Relaxed structures: Cr

In pure Cr, a fraction x of the Cr atoms was replaced by Fe. Every composition used one cell of 4 atoms, and the atoms and the lattice relaxed.

Cr3Fe (Fm-3m), spin-polarized, not the ground state, relaxed in PBE (VASP):
{"group": "Fm-3m", "cell": {"a": 5.677}, "sites": [["Cr", "4b", 0, 0, 0.5], ["Cr", "8c", 0.25, 0.25, 0.25], ["Fe", "4a", 0, 0, 0]]}

CrFe (Pm-3m), spin-polarized, relaxed in PBE (VASP):
{"group": "Pm-3m", "cell": {"a": 2.825}, "sites": [["Cr", "1b", 0.5, 0.5, 0.5], ["Fe", "1a", 0, 0, 0]]}

CrFe3 (Fm-3m), spin-polarized, relaxed in PBE (VASP) (doubtful):
{"group": "Fm-3m", "cell": {"a": 5.658}, "sites": [["Cr", "4a", 0, 0, 0], ["Fe", "4b", 0, 0, 0.5], ["Fe", "8c", 0.25, 0.25, 0.25]]}

Fe (Im-3m), spin-polarized, relaxed in PBE (VASP):
{"group": "Im-3m", "cell": {"a": 2.831}, "sites": [["Fe", "2a", 0, 0, 0]]}
